Relaxed structures: Pb5CdTe6

In Pb5CdTe6 at 2 GPa, every Te atom was replaced by S or Se. Each began in the structure of Pb5CdTe6, and the atoms and the lattice relaxed at 2 GPa within its symmetry.

Pb5CdTe6 (P-3m1), at 2 GPa, relaxed in HSE06 (VASP):
{"group": "P-3m1", "cell": {"a": 4.495, "c": 21.958}, "sites": [["Cd", "1a", 0, 0, 0], ["Pb", "1b", 0, 0, 0.5], ["Pb", "2d", "1/3", "2/3", 0.1591], ["Pb", "2d", "1/3", "2/3", 0.6707], ["Te", "2c", 0, 0, 0.244], ["Te", "2d", "1/3", "2/3", 0.4147], ["Te", "2d", "1/3", "2/3", 0.9273]]}

Pb5CdTe6 (P-3m1), at 2 GPa, relaxed in PBEsol (VASP):
{"group": "P-3m1", "cell": {"a": 4.449, "c": 21.726}, "sites": [["Cd", "1a", 0, 0, 0], ["Pb", "1b", 0, 0, 0.5], ["Pb", "2d", "1/3", "2/3", 0.1588], ["Pb", "2d", "1/3", "2/3", 0.671], ["Te", "2c", 0, 0, 0.2438], ["Te", "2d", "1/3", "2/3", 0.4147], ["Te", "2d", "1/3", "2/3", 0.9277]]}

Pb5CdTe6 (P-3m1), at 2 GPa, relaxed in r2SCAN (VASP):
{"group": "P-3m1", "cell": {"a": 4.506, "c": 22.051}, "sites": [["Cd", "1a", 0, 0, 0], ["Pb", "1b", 0, 0, 0.5], ["Pb", "2d", "1/3", "2/3", 0.1591], ["Pb", "2d", "1/3", "2/3", 0.6708], ["Te", "2c", 0, 0, 0.2441], ["Te", "2d", "1/3", "2/3", 0.4148], ["Te", "2d", "1/3", "2/3", 0.9272]]}

Pb5CdS6 (P-3m1), at 2 GPa, relaxed in HSE06 (VASP):
{"group": "P-3m1", "cell": {"a": 4.116, "c": 20.163}, "sites": [["Cd", "1a", 0, 0, 0], ["Pb", "1b", 0, 0, 0.5], ["Pb", "2d", "1/3", "2/3", 0.1571], ["Pb", "2d", "1/3", "2/3", 0.6716], ["S", "2c", 0, 0, 0.2427], ["S", "2d", "1/3", "2/3", 0.4143], ["S", "2d", "1/3", "2/3", 0.9295]]}

Pb5CdS6 (P-3m1), at 2 GPa, relaxed in PBEsol (VASP):
{"group": "P-3m1", "cell": {"a": 4.077, "c": 19.937}, "sites": [["Cd", "1a", 0, 0, 0], ["Pb", "1b", 0, 0, 0.5], ["Pb", "2d", "1/3", "2/3", 0.1567], ["Pb", "2d", "1/3", "2/3", 0.6718], ["S", "2c", 0, 0, 0.2424], ["S", "2d", "1/3", "2/3", 0.4142], ["S", "2d", "1/3", "2/3", 0.9301]]}

Pb5CdS6 (P-3m1), at 2 GPa, relaxed in r2SCAN (VASP):
{"group": "P-3m1", "cell": {"a": 4.119, "c": 20.205}, "sites": [["Cd", "1a", 0, 0, 0], ["Pb", "1b", 0, 0, 0.5], ["Pb", "2d", "1/3", "2/3", 0.157], ["Pb", "2d", "1/3", "2/3", 0.6716], ["S", "2c", 0, 0, 0.2426], ["S", "2d", "1/3", "2/3", 0.4142], ["S", "2d", "1/3", "2/3", 0.9297]]}

Pb5CdSe6 (P-3m1), at 2 GPa, relaxed in HSE06 (VASP):
{"group": "P-3m1", "cell": {"a": 4.258, "c": 20.827}, "sites": [["Cd", "1a", 0, 0, 0], ["Pb", "1b", 0, 0, 0.5], ["Pb", "2d", "1/3", "2/3", 0.1578], ["Pb", "2d", "1/3", "2/3", 0.6712], ["Se", "2c", 0, 0, 0.2432], ["Se", "2d", "1/3", "2/3", 0.4144], ["Se", "2d", "1/3", "2/3", 0.9289]]}

Pb5CdSe6 (P-3m1), at 2 GPa, relaxed in PBEsol (VASP):
{"group": "P-3m1", "cell": {"a": 4.219, "c": 20.593}, "sites": [["Cd", "1a", 0, 0, 0], ["Pb", "1b", 0, 0, 0.5], ["Pb", "2d", "1/3", "2/3", 0.1575], ["Pb", "2d", "1/3", "2/3", 0.6715], ["Se", "2c", 0, 0, 0.2429], ["Se", "2d", "1/3", "2/3", 0.4143], ["Se", "2d", "1/3", "2/3", 0.9295]]}

Pb5CdSe6 (P-3m1), at 2 GPa, relaxed in r2SCAN (VASP):
{"group": "P-3m1", "cell": {"a": 4.262, "c": 20.877}, "sites": [["Cd", "1a", 0, 0, 0], ["Pb", "1b", 0, 0, 0.5], ["Pb", "2d", "1/3", "2/3", 0.1578], ["Pb", "2d", "1/3", "2/3", 0.6713], ["Se", "2c", 0, 0, 0.2431], ["Se", "2d", "1/3", "2/3", 0.4144], ["Se", "2d", "1/3", "2/3", 0.929]]}
